Relaxed structures: In3Al5P8

In In3Al5P8, one Al atom in 20 (site 4 of 5) was replaced by Ti or Ni. All runs used one cell of 64 atoms, in which the atoms and the lattice relaxed.

In3Al5P8 (R3m), relaxed in r2SCAN+rVV10:
{"group": "R3m", "cell": {"a": 3.974, "c": 78.046}, "sites": [["Al", "3a", 0, 0, 0.1257], ["Al", "3a", 0, 0, 0.25], ["Al", "3a", 0, 0, 0.3745], ["Al", "3a", 0, 0, 0.6232], ["Al", "3a", 0, 0, 0.8768], ["In", "3a", 0, 0, 0.5009], ["In", "3a", 0, 0, 0.7498], ["In", "3a", 0, 0, 0.9986], ["P", "3a", 0, 0, 0.0956], ["P", "3a", 0, 0, 0.2196], ["P", "3a", 0, 0, 0.3444], ["P", "3a", 0, 0, 0.4683], ["P", "3a", 0, 0, 0.5929], ["P", "3a", 0, 0, 0.7171], ["P", "3a", 0, 0, 0.8467], ["P", "3a", 0, 0, 0.966]]}

Ti substituting for Al (site 4 of 5) in In3Al5P8 (R3m), 1 in 20, spin-polarized, relaxed in r2SCAN:
{"group": "R3m", "cell": {"a": 7.98, "c": 78.258}, "sites": [["Al", "3a", 0, 0, 0.1255], ["Al", "3a", 0, 0, 0.3744], ["Al", "3a", 0, 0, 0.6232], ["Al", "3a", 0, 0, 0.8768], ["Al", "9b", 0.0003, 0.5001, 0.3744], ["Al", "9b", 0.0025, 0.5013, 0.6234], ["Al", "9b", 0.1667, 0.3335, 0.5833], ["Al", "9b", 0.1668, 0.3335, 0.4588], ["Al", "9b", 0.1672, 0.3343, 0.2099], ["In", "3a", 0, 0, 0.5011], ["In", "3a", 0, 0, 0.7502], ["In", "3a", 0, 0, 0.9993], ["In", "9b", 0.0001, 0.5, 0.5013], ["In", "9b", 0.1667, 0.3334, 0.0835], ["In", "9b", 0.1667, 0.3335, 0.3324], ["P", "3a", 0, 0, 0.0319], ["P", "3a", 0, 0, 0.1556], ["P", "3a", 0, 0, 0.2811], ["P", "3a", 0, 0, 0.4045], ["P", "3a", 0, 0, 0.5337], ["P", "3a", 0, 0, 0.6533], ["P", "3a", 0, 0, 0.7828], ["P", "3a", 0, 0, 0.9071], ["P", "9b", 0, 0.5, 0.7829], ["P", "9b", 0, 0.5, 0.2804], ["P", "9b", 0.0001, 0.5, 0.4045], ["P", "9b", 0.0002, 0.5001, 0.534], ["P", "9b", 0.0009, 0.5005, 0.6534], ["P", "9b", 0.1667, 0.3334, 0.3651], ["P", "9b", 0.1669, 0.3339, 0.4889], ["P", "9b", 0.1691, 0.3382, 0.2403], ["Ti", "3a", 0, 0, 0.2501]]}

Ti substituting for Al (site 4 of 5) in In3Al5P8 (R3m), 1 in 20, spin-polarized, relaxed in PBEsol:
{"group": "R3m", "cell": {"a": 7.959, "c": 77.901}, "sites": [["Al", "3a", 0, 0, 0.1255], ["Al", "3a", 0, 0, 0.3743], ["Al", "3a", 0, 0, 0.6232], ["Al", "3a", 0, 0, 0.8767], ["Al", "9b", 0.0003, 0.5002, 0.3743], ["Al", "9b", 0.003, 0.5015, 0.6233], ["Al", "9b", 0.1667, 0.3334, 0.4588], ["Al", "9b", 0.1669, 0.3338, 0.2099], ["Al", "9b", 0.1669, 0.3338, 0.5832], ["In", "3a", 0, 0, 0.5012], ["In", "3a", 0, 0, 0.7502], ["In", "3a", 0, 0, 0.9993], ["In", "9b", 0.0001, 0.5, 0.5014], ["In", "9b", 0.1667, 0.3334, 0.0835], ["In", "9b", 0.1667, 0.3334, 0.3324], ["P", "3a", 0, 0, 0.0319], ["P", "3a", 0, 0, 0.1557], ["P", "3a", 0, 0, 0.281], ["P", "3a", 0, 0, 0.4045], ["P", "3a", 0, 0, 0.5338], ["P", "3a", 0, 0, 0.6533], ["P", "3a", 0, 0, 0.7828], ["P", "3a", 0, 0, 0.9071], ["P", "9b", 0, 0.5, 0.0317], ["P", "9b", 0, 0.5, 0.7829], ["P", "9b", 0.0001, 0.5001, 0.4045], ["P", "9b", 0.0002, 0.5001, 0.534], ["P", "9b", 0.0002, 0.5001, 0.2804], ["P", "9b", 0.0008, 0.5004, 0.6534], ["P", "9b", 0.1669, 0.3337, 0.489], ["P", "9b", 0.1678, 0.3355, 0.2404], ["Ti", "3a", 0, 0, 0.2502]]}

Ti substituting for Al (site 4 of 5) in In3Al5P8 (R3m), 1 in 20, spin-polarized, relaxed in r2SCAN+rVV10:
{"group": "R3m", "cell": {"a": 7.96, "c": 78.067}, "sites": [["Al", "3a", 0, 0, 0.1233], ["Al", "3a", 0, 0, 0.3768], ["Al", "3a", 0, 0, 0.6257], ["Al", "3a", 0, 0, 0.8745], ["Al", "9b", 0.0002, 0.5001, 0.8746], ["Al", "9b", 0.0002, 0.5001, 0.7501], ["Al", "9b", 0.001, 0.5005, 0.1234], ["Al", "9b", 0.1668, 0.3337, 0.9589], ["Al", "9b", 0.168, 0.336, 0.71], ["In", "3a", 0, 0, 0.0007], ["In", "3a", 0, 0, 0.2498], ["In", "3a", 0, 0, 0.4989], ["In", "9b", 0, 0.5, 0.2498], ["In", "9b", 0.0001, 0.5001, 0.0009], ["In", "9b", 0.1667, 0.3334, 0.832], ["P", "3a", 0, 0, 0.0929], ["P", "3a", 0, 0, 0.2172], ["P", "3a", 0, 0, 0.3467], ["P", "3a", 0, 0, 0.4663], ["P", "3a", 0, 0, 0.5955], ["P", "3a", 0, 0, 0.7188], ["P", "3a", 0, 0, 0.8444], ["P", "3a", 0, 0, 0.9681], ["P", "9b", 0, 0.5, 0.9683], ["P", "9b", 0.0006, 0.5003, 0.8445], ["P", "9b", 0.0047, 0.5023, 0.093], ["P", "9b", 0.1667, 0.3334, 0.5505], ["P", "9b", 0.1667, 0.3334, 0.0529], ["P", "9b", 0.1667, 0.3334, 0.9288], ["P", "9b", 0.1667, 0.3335, 0.7993], ["P", "9b", 0.1672, 0.3343, 0.6799], ["Ti", "3a", 0, 0, 0.7499]]}

Ni substituting for Al (site 4 of 5) in In3Al5P8 (R3m), 1 in 20, spin-polarized, relaxed in r2SCAN:
{"group": "R3m", "cell": {"a": 7.957, "c": 78.067}, "sites": [["Al", "3a", 0, 0, 0.1256], ["Al", "3a", 0, 0, 0.3743], ["Al", "3a", 0, 0, 0.623], ["Al", "3a", 0, 0, 0.877], ["Al", "9b", 0.0004, 0.5002, 0.1257], ["Al", "9b", 0.0008, 0.5004, 0.2499], ["Al", "9b", 0.0027, 0.5013, 0.8773], ["Al", "9b", 0.1668, 0.3336, 0.7075], ["Al", "9b", 0.1673, 0.3347, 0.9559], ["In", "3a", 0, 0, 0.502], ["In", "3a", 0, 0, 0.7503], ["In", "3a", 0, 0, 0.9985], ["In", "9b", 0, 0.5, 0.7502], ["In", "9b", 0.0002, 0.5001, 0.9989], ["In", "9b", 0.1667, 0.3335, 0.8349], ["Ni", "3a", 0, 0, 0.2501], ["P", "3a", 0, 0, 0.0314], ["P", "3a", 0, 0, 0.1557], ["P", "3a", 0, 0, 0.2792], ["P", "3a", 0, 0, 0.4044], ["P", "3a", 0, 0, 0.5348], ["P", "3a", 0, 0, 0.6532], ["P", "3a", 0, 0, 0.783], ["P", "3a", 0, 0, 0.9073], ["P", "9b", 0, 0.5, 0.5342], ["P", "9b", 0.0002, 0.5001, 0.0316], ["P", "9b", 0.0003, 0.5002, 0.2803], ["P", "9b", 0.0008, 0.5004, 0.1558], ["P", "9b", 0.0091, 0.5046, 0.9076], ["P", "9b", 0.1667, 0.3334, 0.1163], ["P", "9b", 0.1667, 0.3334, 0.7377], ["P", "9b", 0.1674, 0.3347, 0.9862]]}

Ni substituting for Al (site 4 of 5) in In3Al5P8 (R3m), 1 in 20, spin-polarized, relaxed in PBEsol (doubtful):
{"group": "R3m", "cell": {"a": 7.93, "c": 77.697}, "sites": [["Al", "3a", 0, 0, 0.1231], ["Al", "3a", 0, 0, 0.377], ["Al", "3a", 0, 0, 0.6258], ["Al", "3a", 0, 0, 0.8744], ["Al", "9b", 0.0008, 0.5004, 0.6259], ["Al", "9b", 0.0035, 0.5018, 0.3777], ["Al", "9b", 0.1669, 0.3337, 0.2076], ["Al", "9b", 0.1674, 0.3347, 0.0835], ["Al", "9b", 0.1684, 0.3367, 0.4558], ["In", "3a", 0, 0, 0.0018], ["In", "3a", 0, 0, 0.2498], ["In", "3a", 0, 0, 0.4977], ["In", "9b", 0.0001, 0.5, 0.4983], ["In", "9b", 0.1667, 0.3335, 0.5831], ["In", "9b", 0.1669, 0.3338, 0.3345], ["Ni", "3a", 0, 0, 0.7507], ["P", "3a", 0, 0, 0.0927], ["P", "3a", 0, 0, 0.217], ["P", "3a", 0, 0, 0.3468], ["P", "3a", 0, 0, 0.4649], ["P", "3a", 0, 0, 0.5955], ["P", "3a", 0, 0, 0.7221], ["P", "3a", 0, 0, 0.8442], ["P", "3a", 0, 0, 0.9689], ["P", "9b", 0, 0.5, 0.217], ["P", "9b", 0.0002, 0.5001, 0.4657], ["P", "9b", 0.0002, 0.5001, 0.5956], ["P", "9b", 0.0026, 0.5013, 0.3473], ["P", "9b", 0.1668, 0.3336, 0.3018], ["P", "9b", 0.1669, 0.3339, 0.0531], ["P", "9b", 0.1673, 0.3347, 0.1773], ["P", "9b", 0.1751, 0.3501, 0.4252]]}

Ni substituting for Al (site 4 of 5) in In3Al5P8 (R3m), 1 in 20, spin-polarized, relaxed in r2SCAN+rVV10:
{"group": "R3m", "cell": {"a": 7.937, "c": 77.889}, "sites": [["Al", "3a", 0, 0, 0.1256], ["Al", "3a", 0, 0, 0.3743], ["Al", "3a", 0, 0, 0.623], ["Al", "3a", 0, 0, 0.8769], ["Al", "9b", 0.0004, 0.5002, 0.1257], ["Al", "9b", 0.001, 0.5005, 0.2499], ["Al", "9b", 0.0027, 0.5014, 0.8773], ["Al", "9b", 0.1668, 0.3336, 0.7075], ["Al", "9b", 0.1675, 0.3349, 0.9559], ["In", "3a", 0, 0, 0.502], ["In", "3a", 0, 0, 0.7503], ["In", "3a", 0, 0, 0.9985], ["In", "9b", 0, 0.5, 0.7503], ["In", "9b", 0.0003, 0.5001, 0.9989], ["In", "9b", 0.1667, 0.3335, 0.835], ["Ni", "3a", 0, 0, 0.25], ["P", "3a", 0, 0, 0.0313], ["P", "3a", 0, 0, 0.1557], ["P", "3a", 0, 0, 0.2791], ["P", "3a", 0, 0, 0.4044], ["P", "3a", 0, 0, 0.5348], ["P", "3a", 0, 0, 0.6532], ["P", "3a", 0, 0, 0.783], ["P", "3a", 0, 0, 0.9073], ["P", "9b", 0.0002, 0.5001, 0.0316], ["P", "9b", 0.0003, 0.5001, 0.2803], ["P", "9b", 0.0009, 0.5005, 0.1558], ["P", "9b", 0.0095, 0.5047, 0.9077], ["P", "9b", 0.1667, 0.3333, 0.8676], ["P", "9b", 0.1667, 0.3334, 0.1163], ["P", "9b", 0.1667, 0.3334, 0.7377], ["P", "9b", 0.1674, 0.3348, 0.9862]]}
